Relaxed structures: Ti6CN5

In Ti6CN5, one N atom in 10 (site 1 of 3) was replaced by B, F or Se. All runs used one cell of 24 atoms, in which the atoms and the lattice relaxed.

B substituting for N (site 1 of 3) in Ti6CN5 (P-1), 1 in 10, relaxed in r2SCAN:
24
Lattice="-0.0011 6.0319 -0.0009 -1.7469 -3.0164 4.9347 7.8402 1.5066 -0.0084" pbc="T T T"
N 7.826 1.506 -0.002
Ti 6.389 3.01 0.43
Ti 6.382 6.036 0.425
N 4.933 1.514 0.816
N 4.935 4.515 0.817
Ti 3.482 -0.001 1.229
Ti 3.491 3.016 1.223
N 2.054 1.507 1.645
N 2.054 4.523 1.643
Ti 0.575 3.016 2.031
Ti 0.56 -0.002 2.059
C 6.961 0.004 2.454
C 6.964 3.008 2.455
Ti 5.527 1.51 2.866
Ti 5.533 4.519 2.867
N 4.071 -0.002 3.292
N 4.053 3.015 3.275
Ti 2.611 -1.505 3.693
Ti 2.613 1.505 3.696
N 1.166 0 4.117
B 1.159 3.015 4.11
Ti -0.307 -1.499 4.516
Ti -0.305 1.495 4.519
N 6.061 1.507 4.915

B substituting for N (site 1 of 3) in Ti6CN5 (P-1), 1 in 10, relaxed in PBEsol:
24
Lattice="-0.0005 5.9905 -0.0008 -1.7345 -2.9957 4.8996 7.7857 1.497 -0.0074" pbc="T T T"
N 7.774 1.496 -0.002
Ti 6.343 2.99 0.423
Ti 6.337 5.996 0.416
N 4.899 1.503 0.81
N 4.901 4.486 0.812
Ti 3.464 -0.001 1.231
Ti 3.465 2.996 1.215
N 2.038 1.497 1.633
N 2.037 4.493 1.632
Ti 0.565 -0.002 2.043
Ti 0.572 2.996 2.009
C 6.914 0.003 2.438
C -0.867 1.493 2.447
Ti 5.484 1.502 2.845
Ti 5.49 4.488 2.848
N 4.044 -0.002 3.268
N 4.026 2.995 3.254
Ti 2.6 -1.488 3.667
Ti 2.602 1.487 3.67
N 1.156 0 4.086
B 1.15 2.995 4.08
Ti -0.31 -1.482 4.49
Ti -0.308 1.479 4.493
N 6.021 1.498 4.882

F substituting for N (site 1 of 3) in Ti6CN5 (P-1), 1 in 10, relaxed in r2SCAN:
24
Lattice="0.0003 6.0413 -0.003 -1.7448 -3.0232 4.9385 7.8407 1.5107 -0.0044" pbc="T T T"
Ti 6.389 3.016 0.414
Ti 6.383 6.043 0.418
N 4.903 1.498 0.796
N 4.903 4.544 0.8
Ti 3.473 3.024 1.223
Ti 3.508 -0.004 1.402
N 2.048 1.513 1.637
N 2.05 4.529 1.636
Ti 0.54 3.024 1.919
Ti 0.576 -0.003 2.069
C -0.858 1.519 2.477
C -0.855 4.521 2.471
Ti 5.523 1.508 2.86
Ti 5.543 4.536 2.874
N 4.124 -0.008 3.314
N 4.011 3.022 3.287
Ti 2.705 -1.388 3.654
Ti 2.7 1.378 3.655
N 1.161 -0.001 4.123
F 1.203 3.016 4.142
Ti -0.389 -1.396 4.546
Ti -0.393 1.397 4.548
N 6.042 1.512 4.918
N -1.722 3.014 4.933

F substituting for N (site 1 of 3) in Ti6CN5 (P-1), 1 in 10, relaxed in PBEsol:
24
Lattice="-0.0001 6.0023 -0.0029 -1.733 -3.0035 4.9055 7.7825 1.5005 -0.0065" pbc="T T T"
Ti 6.34 2.995 0.408
Ti 6.332 6.005 0.409
N 4.869 1.488 0.79
N 4.87 4.515 0.794
Ti 3.446 3.003 1.213
Ti 3.485 -0.004 1.386
N 2.032 1.501 1.628
N 2.034 4.501 1.626
Ti 0.541 3.003 1.908
Ti 0.578 -0.003 2.053
C -0.853 1.509 2.461
C -0.85 4.492 2.455
Ti 5.476 1.499 2.841
Ti 5.496 4.505 2.854
N 4.088 -0.007 3.289
N 3.983 3.002 3.265
Ti 2.682 -1.383 3.632
Ti 2.677 1.375 3.633
N 1.15 -0.002 4.093
F 1.19 2.997 4.11
Ti -0.385 -1.391 4.518
Ti -0.389 1.391 4.519
N 5.997 1.502 4.883
N -1.711 2.995 4.9

Se substituting for N (site 1 of 3) in Ti6CN5 (P-1), 1 in 10, relaxed in r2SCAN:
24
Lattice="-0.0016 6.1343 -0.0035 -1.7689 -3.0695 5.0077 7.9706 1.5314 0.0016" pbc="T T T"
N 7.952 7.654 0.006
Ti 6.494 3.059 0.424
Ti 6.485 6.132 0.428
N 5.012 1.547 0.836
N 5.009 4.585 0.848
Ti 3.52 3.076 1.251
Ti 3.6 0.001 1.489
N 2.085 1.539 1.666
N 2.086 4.595 1.667
Ti 0.5 3.067 1.907
Ti 0.596 -0.008 2.092
C 7.086 3.057 2.497
C 7.083 6.139 2.481
Ti 5.617 1.525 2.898
Ti 5.625 4.603 2.921
N 4.123 3.072 3.315
N 4.28 -0.016 3.393
Ti 2.81 -1.363 3.71
Ti 2.801 1.349 3.694
N 1.182 -0.001 4.179
Se 1.204 3.062 4.189
Ti -0.438 -1.381 4.607
Ti -0.453 1.385 4.598
N 6.081 1.54 4.98

Se substituting for N (site 1 of 3) in Ti6CN5 (P-1), 1 in 10, relaxed in PBEsol:
24
Lattice="-0.0017 6.0917 -0.0033 -1.7572 -3.0481 4.9734 7.9095 1.5207 -0.0013" pbc="T T T"
N 7.896 7.602 0.003
Ti 6.444 3.038 0.417
Ti 6.431 6.091 0.419
N 4.972 1.532 0.827
N 4.969 4.557 0.837
Ti 3.493 3.052 1.237
Ti 3.578 -0.001 1.471
N 2.068 1.525 1.656
N 2.069 4.566 1.655
Ti 0.504 3.045 1.887
Ti 0.595 -0.007 2.078
C -0.878 1.516 2.479
C 7.03 6.095 2.464
Ti 5.569 1.516 2.88
Ti 5.579 4.57 2.899
N 4.087 3.05 3.295
N 4.243 -0.014 3.365
Ti 2.789 -1.36 3.685
Ti 2.784 1.349 3.676
N 1.171 -0.002 4.147
Se 1.189 3.041 4.156
Ti -0.441 -1.375 4.579
Ti -0.451 1.377 4.573
N 6.027 1.53 4.939
